Relaxed structures: Ca2Pd3Al4Ge

The amount of Si in Ca2Pd3Al4Ge was varied, by putting it in place of one Al atom (site 3 of 3) in cells of 50, 20 and 10 atoms. In each cell the atoms and the lattice relaxed.

Ca2Pd3Al4Ge (P-4m2), relaxed in PBEsol (our DFT code):
{"group": "P-4m2", "cell": {"a": 4.192, "c": 10.653}, "sites": [["Al", "1c", 0.5, 0.5, 0.5], ["Al", "1d", 0, 0, 0.5], ["Al", "2g", 0, 0.5, 0.8617], ["Ca", "2g", 0, 0.5, 0.2498], ["Ge", "1b", 0.5, 0.5, 0], ["Pd", "1a", 0, 0, 0], ["Pd", "2g", 0, 0.5, 0.6304]]}

Ca2Pd3Al4Ge (P-4m2), relaxed in WC (GPAW):
{"group": "P-4m2", "cell": {"a": 4.212, "c": 10.636}, "sites": [["Al", "1c", 0.5, 0.5, 0.5], ["Al", "1d", 0, 0, 0.5], ["Al", "2g", 0, 0.5, 0.8617], ["Ca", "2g", 0, 0.5, 0.2498], ["Ge", "1b", 0.5, 0.5, 0], ["Pd", "1a", 0, 0, 0], ["Pd", "2g", 0, 0.5, 0.6301]]}

Ca2Pd3Al4Ge (P-4m2), relaxed in LAK (VASP):
{"group": "P-4m2", "cell": {"a": 4.257, "c": 10.806}, "sites": [["Al", "1c", 0.5, 0.5, 0.5], ["Al", "1d", 0, 0, 0.5], ["Al", "2g", 0, 0.5, 0.8631], ["Ca", "2g", 0, 0.5, 0.251], ["Ge", "1b", 0.5, 0.5, 0], ["Pd", "1a", 0, 0, 0], ["Pd", "2g", 0, 0.5, 0.6308]]}

Ca2Pd3Al4Ge (P-4m2), relaxed in HSE06 (our DFT code):
{"group": "P-4m2", "cell": {"a": 4.247, "c": 10.61}, "sites": [["Al", "1c", 0.5, 0.5, 0.5], ["Al", "1d", 0, 0, 0.5], ["Al", "2g", 0, 0.5, 0.8626], ["Ca", "2g", 0, 0.5, 0.2488], ["Ge", "1b", 0.5, 0.5, 0], ["Pd", "1a", 0, 0, 0], ["Pd", "2g", 0, 0.5, 0.6287]]}

Si substituting for Al (site 3 of 3) in Ca2Pd3Al4Ge (P-4m2), 5% Si, relaxed in r2SCAN (our DFT code):
50
Lattice="-4.2017 8.4701 0 -8.4159 -4.2413 0 0 0 10.6467" pbc="T T T"
Ge -10.516 2.112 0.018
Ge -6.239 2.143 0.031
Pd -8.361 4.243 0.015
Pd -4.254 4.222 0.015
Ge -6.376 6.322 0.031
Al -6.329 0 1.44
Al -2.085 -0.005 1.44
Al -10.499 4.248 1.438
Al -2.116 4.217 1.438
Al -6.308 4.233 1.528
Ca -8.43 2.094 2.637
Ca -4.185 6.371 2.637
Ca -8.415 -2.123 2.683
Ca -4.193 -2.107 2.685
Ca -4.22 2.102 2.685
Pd -6.312 -0.01 3.931
Pd -2.102 0.005 3.931
Pd -10.508 4.228 3.923
Pd -2.107 4.237 3.923
Pd -6.308 4.233 3.991
Al -6.31 -2.13 5.312
Al -8.421 0.003 5.322
Al -4.207 -0.003 5.337
Al -10.516 2.112 5.321
Al -6.334 2.096 5.332
Al -2.103 2.125 5.312
Al -12.61 4.221 5.322
Al -8.427 4.206 5.343
Al -4.189 4.259 5.343
Al -6.281 6.369 5.332
Pd -8.415 -2.123 6.703
Pd -8.423 2.103 6.748
Pd -4.213 2.127 6.695
Pd -8.402 6.338 6.695
Pd -4.192 6.362 6.748
Ca -10.497 0 8.01
Ca -6.332 -0.018 7.987
Ca -2.082 0.013 7.987
Ca -10.534 4.224 8.01
Ca -6.308 4.233 7.985
Si -8.415 -2.123 9.078
Al -4.242 -2.116 9.171
Al -8.385 2.089 9.246
Al -4.171 2.111 9.171
Al -4.23 6.376 9.246
Pd -8.391 -4.094 10.584
Ge -6.388 -2.105 10.595
Pd -8.438 -0.153 10.584
Pd -4.207 -0.003 10.635
Ge -2.025 2.1 10.595

Si substituting for Al (site 3 of 3) in Ca2Pd3Al4Ge (P-4m2), 5% Si, relaxed in PBEsol (our DFT code):
50
Lattice="-4.1688 8.3851 0 -8.3466 -4.1971 0 0 0 10.6654" pbc="T T T"
Ge -10.43 2.092 0.016
Ge -6.192 2.12 0.026
Pd -8.3 4.203 0.01
Pd -4.213 4.178 0.01
Ge -6.322 6.262 0.026
Al -6.277 0.002 1.456
Al -2.068 -0.005 1.456
Al -10.417 4.206 1.452
Al -6.257 4.191 1.532
Al -2.097 4.175 1.452
Ca -8.36 2.077 2.643
Ca -4.154 6.304 2.643
Ca -8.346 -2.1 2.683
Ca -4.162 -2.085 2.686
Ca -4.182 2.082 2.686
Pd -6.263 -0.007 3.931
Pd -2.082 0.004 3.931
Pd -10.424 4.186 3.923
Pd -2.089 4.195 3.923
Pd -6.257 4.191 3.982
Al -6.263 -2.105 5.325
Al -8.353 0 5.335
Al -4.172 -0.002 5.341
Al -10.43 2.092 5.332
Al -6.279 2.079 5.341
Al -2.082 2.102 5.325
Al -12.507 4.184 5.335
Al -8.357 4.17 5.35
Al -4.157 4.211 5.35
Al -6.235 6.303 5.341
Pd -8.346 -2.1 6.737
Pd -4.176 2.102 6.716
Pd -8.337 6.279 6.716
Pd -8.354 2.085 6.764
Pd -4.159 6.297 6.764
Ca -10.412 -0.002 8.026
Ca -6.28 -0.017 8.004
Ca -2.065 0.013 8.004
Ca -10.448 4.186 8.026
Ca -6.257 4.191 7.999
Si -8.346 -2.1 9.101
Al -4.205 -2.093 9.176
Al -8.318 2.073 9.246
Al -4.14 2.089 9.176
Al -4.196 6.308 9.246
Pd -8.325 -4.062 10.603
Ge -6.327 -2.083 10.618
Pd -8.366 -0.139 10.603
Ge -2.018 2.079 10.618
Pd -4.172 -0.002 10.655

Si substituting for Al (site 3 of 3) in Ca2Pd3Al4Ge (P-4m2), 5% Si, relaxed in HSE06 (our DFT code):
50
Lattice="-4.1946 8.5647 0 -8.4176 -4.2966 0 0 0 10.5871" pbc="T T T"
Ge -10.512 2.128 0.032
Ge -6.213 2.176 0.049
Pd -8.329 4.288 0.017
Pd -4.277 4.265 0.017
Ge -6.394 6.377 0.049
Al -6.335 -0.002 1.436
Al -2.077 -0.009 1.436
Al -10.484 4.3 1.426
Al -2.122 4.253 1.426
Al -6.303 4.277 1.561
Ca -8.436 2.104 2.61
Ca -4.171 6.449 2.61
Ca -8.415 -2.154 2.67
Ca -4.187 -2.128 2.675
Ca -4.225 2.117 2.675
Pd -6.314 -0.02 3.923
Pd -2.098 0.008 3.923
Pd -10.498 4.27 3.906
Pd -2.108 4.284 3.906
Pd -6.303 4.277 4.008
Al -6.3 -2.164 5.27
Al -8.429 0.008 5.296
Al -4.206 -0.006 5.318
Al -10.512 2.128 5.281
Al -6.352 2.107 5.295
Al -2.112 2.152 5.27
Al -12.596 4.248 5.296
Al -8.431 4.232 5.326
Al -4.176 4.322 5.326
Al -6.254 6.447 5.295
Pd -8.415 -2.154 6.621
Pd -4.222 2.157 6.63
Pd -8.384 6.396 6.63
Pd -8.427 2.118 6.718
Pd -4.179 6.436 6.718
Ca -6.334 -0.026 7.937
Ca -2.078 0.014 7.937
Ca -6.303 4.277 7.943
Ca -10.496 -0.002 7.975
Ca -10.528 4.259 7.975
Si -8.415 -2.154 8.992
Al -4.248 -2.139 9.102
Al -4.163 2.127 9.102
Al -8.371 2.093 9.213
Al -4.235 6.461 9.213
Pd -8.382 -4.114 10.52
Ge -6.399 -2.123 10.519
Pd -8.448 -0.194 10.52
Ge -2.013 2.111 10.519
Pd -4.206 -0.006 10.568

Si substituting for Al (site 3 of 3) in Ca2Pd3Al4Ge (P-4m2), 12.5% Si, relaxed in r2SCAN (our DFT code):
20
Lattice="-4.1775 4.2211 0 -4.1775 -4.2211 0 4.1775 0 10.6882" pbc="T T T"
Al -6.266 0 1.46
Al -2.089 0 1.46
Ca -4.177 -2.111 2.668
Ca -4.177 2.111 2.704
Pd -6.266 0 3.948
Pd -2.089 0 3.948
Al -2.092 -2.111 5.347
Al -2.086 2.111 5.347
Al -4.177 -0.003 5.362
Al 0 0.003 5.362
Pd 0 -2.111 6.765
Pd 0 2.111 6.776
Ca -2.089 0 8.038
Ca 2.089 0 8.038
Si 0 2.111 9.151
Al 0 -2.111 9.27
Pd 0 0.125 10.638
Pd 0 4.096 10.638
Ge -2.026 2.111 10.669
Ge 2.026 2.111 10.669

Si substituting for Al (site 3 of 3) in Ca2Pd3Al4Ge (P-4m2), 12.5% Si, relaxed in PBEsol (our DFT code):
20
Lattice="-4.1359 4.1918 0 -4.1359 -4.1918 0 4.1359 0 10.694" pbc="T T T"
Al -6.204 0 1.47
Al -2.068 0 1.47
Ca -4.136 -2.096 2.668
Ca -4.136 2.096 2.702
Pd -6.204 0 3.942
Pd -2.068 0 3.942
Al -2.07 -2.096 5.348
Al -2.066 2.096 5.348
Al -4.136 -0.002 5.369
Al 0 0.002 5.369
Pd 0 -2.096 6.778
Pd 0 2.096 6.787
Ca -2.068 0 8.045
Ca 2.068 0 8.045
Si 0 2.096 9.148
Al 0 -2.096 9.266
Pd 0 0.122 10.636
Pd 0 4.07 10.636
Ge -2.005 2.096 10.679
Ge 2.005 2.096 10.679

Si substituting for Al (site 3 of 3) in Ca2Pd3Al4Ge (P-4m2), 12.5% Si, relaxed in HSE06 (our DFT code):
20
Lattice="-4.1757 4.2324 0 -4.1757 -4.2324 0 4.1757 0 10.7102" pbc="T T T"
Al -6.264 0 1.469
Al -2.088 0 1.469
Ca -4.176 -2.116 2.667
Ca -4.176 2.116 2.705
Pd -6.264 0 3.962
Pd -2.088 0 3.962
Al -2.095 -2.116 5.354
Al -4.176 -0.006 5.376
Al 0 0.006 5.376
Al -2.081 2.116 5.354
Pd 0 -2.116 6.769
Pd 0 2.116 6.792
Ca -2.088 0 8.058
Ca 2.088 0 8.058
Si 0 2.116 9.173
Al 0 -2.116 9.281
Pd 0 0.128 10.66
Ge -2.025 2.116 10.69
Ge 2.025 2.116 10.69
Pd 0 4.104 10.66

Si substituting for Al (site 3 of 3) in Ca2Pd3Al4Ge (P-4m2), 25% Si, relaxed in r2SCAN (our DFT code):
10
Lattice="4.0655 0 0 0 4.2466 0 0 0 10.781" pbc="T T T"
Al 2.033 0 1.468
Ca 0 2.123 2.718
Pd 2.033 0 3.96
Al 2.033 2.123 5.364
Al 0 0 5.451
Pd 0 2.123 6.875
Ca 2.033 0 8.132
Si 0 2.123 9.274
Pd 0 0 10.676
Ge 2.033 2.123 10.768

Si substituting for Al (site 3 of 3) in Ca2Pd3Al4Ge (P-4m2), 25% Si, relaxed in PBEsol (our DFT code):
10
Lattice="4.0426 0 0 0 4.2068 0 0 0 10.7672" pbc="T T T"
Al 2.021 0 1.475
Ca 0 2.103 2.713
Pd 2.021 0 3.95
Al 0 0 5.446
Al 2.021 2.103 5.361
Pd 0 2.103 6.873
Ca 2.021 0 8.125
Si 0 2.103 9.255
Pd 0 0 10.653
Ge 2.021 2.103 10.752

Si substituting for Al (site 3 of 3) in Ca2Pd3Al4Ge (P-4m2), 25% Si, relaxed in WC (GPAW):
10
Lattice="4.0767 0 0 0 4.2118 0 0 0 10.7546" pbc="T T T"
Al 2.038 0 1.474
Ca 0 2.106 2.709
Pd 2.038 0 3.949
Al 0 0 5.43
Al 2.038 2.106 5.368
Pd 0 2.106 6.859
Ca 2.038 0 8.115
Si 0 2.106 9.242
Pd 0 0 10.646
Ge 2.038 2.106 10.735

Si substituting for Al (site 3 of 3) in Ca2Pd3Al4Ge (P-4m2), 25% Si, relaxed in LAK (VASP):
10
Lattice="4.0629 0 0 0 4.2686 0 0 0 11.0362" pbc="T T T"
Al 2.031 0 1.502
Ca 0 2.134 2.797
Pd 2.031 0 4.039
Al 2.031 2.134 5.493
Al 0 0 5.586
Pd 0 2.134 7.058
Ca 2.031 0 8.313
Si 0 2.134 9.495
Pd 0 0 10.93
Ge 2.031 2.134 11.005

Si substituting for Al (site 3 of 3) in Ca2Pd3Al4Ge (P-4m2), 25% Si, relaxed in HSE06 (our DFT code):
10
Lattice="4.012 0 0 0 4.2776 0 0 0 10.8644" pbc="T T T"
Al 2.006 0 1.488
Ca 0 2.139 2.733
Pd 2.006 0 3.986
Al 2.006 2.139 5.383
Al 0 0 5.512
Pd 0 2.139 6.935
Ca 2.006 0 8.199
Si 0 2.139 9.345
Pd 0 0 10.754
Ge 2.006 2.139 10.852
